Relaxed structures: Ru2NiRhAl2

In Ru2NiRhAl2 at 5 GPa, every Ru atom was replaced by Ag or Ir. Each began in the structure of Ru2NiRhAl2, and the atoms and the lattice relaxed at 5 GPa within its symmetry.

Ag2NiRhAl2 (P4mm), at 5 GPa, relaxed in r2SCAN (VASP):
{"group": "P4mm", "cell": {"a": 2.912, "c": 19.691}, "sites": [["Ag", "1b", 0.5, 0.5, 0.2502], ["Ag", "1b", 0.5, 0.5, 0.575], ["Ag", "1b", 0.5, 0.5, 0.7465], ["Ag", "1b", 0.5, 0.5, 0.9332], ["Al", "1a", 0, 0, 0.0192], ["Al", "1a", 0, 0, 0.1576], ["Al", "1a", 0, 0, 0.3446], ["Al", "1a", 0, 0, 0.6609], ["Ni", "1b", 0.5, 0.5, 0.0886], ["Ni", "1b", 0.5, 0.5, 0.404], ["Rh", "1a", 0, 0, 0.4803], ["Rh", "1a", 0, 0, 0.8398]]}

Ag2NiRhAl2 (P4mm), at 5 GPa, relaxed in PBEsol (VASP):
{"group": "P4mm", "cell": {"a": 2.913, "c": 19.402}, "sites": [["Ag", "1b", 0.5, 0.5, 0.2504], ["Ag", "1b", 0.5, 0.5, 0.5759], ["Ag", "1b", 0.5, 0.5, 0.7464], ["Ag", "1b", 0.5, 0.5, 0.9319], ["Al", "1a", 0, 0, 0.0174], ["Al", "1a", 0, 0, 0.158], ["Al", "1a", 0, 0, 0.3447], ["Al", "1a", 0, 0, 0.6614], ["Ni", "1b", 0.5, 0.5, 0.0879], ["Ni", "1b", 0.5, 0.5, 0.4051], ["Rh", "1a", 0, 0, 0.4819], ["Rh", "1a", 0, 0, 0.839]]}

Ir2NiRhAl2 (P4mm), at 5 GPa, relaxed in r2SCAN (VASP):
{"group": "P4mm", "cell": {"a": 2.826, "c": 19.351}, "sites": [["Al", "1a", 0, 0, 0.0171], ["Al", "1a", 0, 0, 0.1667], ["Al", "1a", 0, 0, 0.3318], ["Al", "1a", 0, 0, 0.6612], ["Ir", "1b", 0.5, 0.5, 0.2481], ["Ir", "1b", 0.5, 0.5, 0.5789], ["Ir", "1b", 0.5, 0.5, 0.7439], ["Ir", "1b", 0.5, 0.5, 0.9355], ["Ni", "1b", 0.5, 0.5, 0.0927], ["Ni", "1b", 0.5, 0.5, 0.4006], ["Rh", "1a", 0, 0, 0.484], ["Rh", "1a", 0, 0, 0.8396]]}

Ir2NiRhAl2 (P4mm), at 5 GPa, relaxed in PBEsol (VASP):
{"group": "P4mm", "cell": {"a": 2.791, "c": 19.695}, "sites": [["Al", "1a", 0, 0, 0.0167], ["Al", "1a", 0, 0, 0.1669], ["Al", "1a", 0, 0, 0.3314], ["Al", "1a", 0, 0, 0.6617], ["Ir", "1b", 0.5, 0.5, 0.2483], ["Ir", "1b", 0.5, 0.5, 0.5757], ["Ir", "1b", 0.5, 0.5, 0.7477], ["Ir", "1b", 0.5, 0.5, 0.9342], ["Ni", "1b", 0.5, 0.5, 0.0923], ["Ni", "1b", 0.5, 0.5, 0.4008], ["Rh", "1a", 0, 0, 0.4839], ["Rh", "1a", 0, 0, 0.8403]]}
